Monoclinic Ni3Ag3In2 from first principles

This crystal was built from Ni3Ag3Sn2 (Pm; itself made from Ag3Sn by substitution) by replacing Sn by In.

Method
We optimised the atoms and lattice with plane-wave PBEsol in VASP, keeping the symmetry. For comparison we relaxed it with the machine-learned potential PET-OMat-S.

Computing times, on virtual CPUs of a shared server
Method | k-points | One run
PBEsol (VASP) | 7×8×7 | 2.4 min on 4 CPUs
r2SCAN (VASP) | 7×8×7 | 5.4 min on 12 CPUs
PET-OMat-S | n/a | under 1 s on 1 CPU
One run is the wall time to compute the 8-atom cell from scratch, at fixed geometry with those k-points, plus any analysis of its bands, orbitals and charges, which differs between methods.

The density of states is a broadened average over interpolated bands, and can be 20% or more from the value at the Fermi level itself. The properties listed below are for a state with no moment on Ni.

Properties
Method | Formation energy (eV/atom) | Volume per atom (Å³) | Bulk modulus (GPa) | Density of states at E_F (states/eV per atom)
PBEsol | 0.018 | 15.02 | n/a | 0.52
PET-OMat-S | 0.047 | 15.84 | 109 | n/a

It has no band gap in PBEsol, and the states at the Fermi level are mainly Ni d.

Stability
At 0 K, PET-OMat-S finds no imaginary vibration in a supercell of 64 atoms.

Structure
The crystal is monoclinic (Pm). Its primitive cell in POSCAR format:
Ni3Ag3In2
1.0
4.8486 0 0.0516
0 -4.4607 0
0.2225 0 -5.5515
Ni Ag In
3 3 2
Direct
0.6649 0 0.5013
0.1817 0 0.7493
0.8173 0.5 0.2488
0.3137 0.5 0.001
0.8485 0.5 0.7311
0.1441 0 0.2692
0.6758 0 0.9996
0.354 0.5 0.4996